Relaxed structures: CdGeAs2

In CdGeAs2, every Ge atom was replaced by Si or Sn. Each began in the structure of CdGeAs2, and the atoms and the lattice relaxed within its symmetry.

CdSnAs2 (I-42d), held on the lattice of CdGeAs2, relaxed in LDA (CP2K):
{"group": "I-42d", "cell": {"a": 5.889, "c": 11.224}, "sites": [["As", "8d", 0.2479, 0.75, 0.125], ["Cd", "4b", 0, 0, 0.5], ["Sn", "4a", 0, 0, 0]]}
